Crystal record: Mn2NiPt9 (P-3m1)

Mn2NiPt9 was derived from MnPt3 (Pm-3m) by replacing 33.3% of the Mn by Ni in an ordered pattern.

Method
Structure relaxed by PBEsol in our DFT code. Relaxed separately: the hybrid HSE06 (our DFT code) and the machine-learned potential MACE-MPA-0.

Computing times, on virtual CPUs of a shared AMD EPYC server
Method | k-points | One run
PBEsol (our DFT code) | 7×7×5 | 84 s on 1 CPU
MGGAC (VASP) | 7×7×5 | not given
r2SCAN (our DFT code) | 7×7×5 | 85 s on 1 CPU
HSE06 (our DFT code) | 7×7×5 | 74 s on 16 CPUs
MACE-MPA-0 | n/a | under 1 s on 1 CPU
PBEsol+DMFT (w2dynamics) | 8×8×6 | not given
One run is the wall time to compute the 12-atom cell from scratch, at fixed geometry with those k-points, plus any analysis of its bands, orbitals and charges, which differs between methods. DMFT's k-points and times are for primitive cells, which can have fewer atoms, and one run covers its bands and all the iterations of its loop.

The formation energy's elemental references include antiferromagnetic fcc Mn. HSE06 tends to make a metal's bands too wide and its moments too large, so a GGA is often nearer to measurement. Bulk Mn2NiPt9 was computed with parallel spins. At its relaxed geometry under PBEsol, the lower of two antiparallel starts ends within 15 meV per magnetic atom, so the true order is left open.

Structure
The crystal is trigonal (P-3m1). Its primitive cell in extended XYZ format, in Å:
12
Lattice="3.8554 0 3.8554 0 3.8554 3.8554 -3.8606 -3.8606 3.8606" pbc="T T T"
Ni 0 0 0
Mn -0.018 -0.018 3.874
Mn 0.013 0.013 7.698
Pt 0 1.928 1.928
Pt -0.003 1.931 5.779
Pt -0.003 -1.937 5.792
Pt 1.928 0 1.928
Pt 1.931 -0.003 5.779
Pt -1.937 -0.003 5.792
Pt -1.937 -1.937 3.858
Pt 1.928 1.928 3.855
Pt 1.931 1.931 7.713

Stability
At 0 K, PBEsol finds no imaginary vibration at the zone centre, though r2SCAN in our DFT code finds it unstable, with imaginary vibration at the zone centre (down to 64i cm⁻¹). Its PBEsol energy of mixing from MnPt3 and NiPt3 in the Pm-3m structure is +10 meV/atom.

Properties
Property | Method and value
Formation energy (eV/atom) | PBEsol gives −0.222, MACE-MPA-0 gives −0.268
Spin moment per atom (μB) | PBEsol gives 0.78, HSE06 gives 1.03
Volume per atom (Å³) | PBEsol gives 14.35, MACE-MPA-0 gives 15.01
Bulk modulus (GPa) | PBEsol gives 254, MACE-MPA-0 gives 235

It has no band gap in PBEsol, and the states at the Fermi level are mainly Pt d. It has none in HSE06 either. Dynamical mean-field theory (PBEsol+DMFT in w2dynamics; U = 6 eV and J = 0.76 eV on Mn d; U = 8.5 eV and J = 0.93 eV on Ni d) describes the paramagnet at 600 K. Such results depend on U and J. The paramagnet is a metal whose carriers scatter off the localised d electrons of Mn, so no mass enhancement is given. It has unscreened d moments of up to 3.9 μB.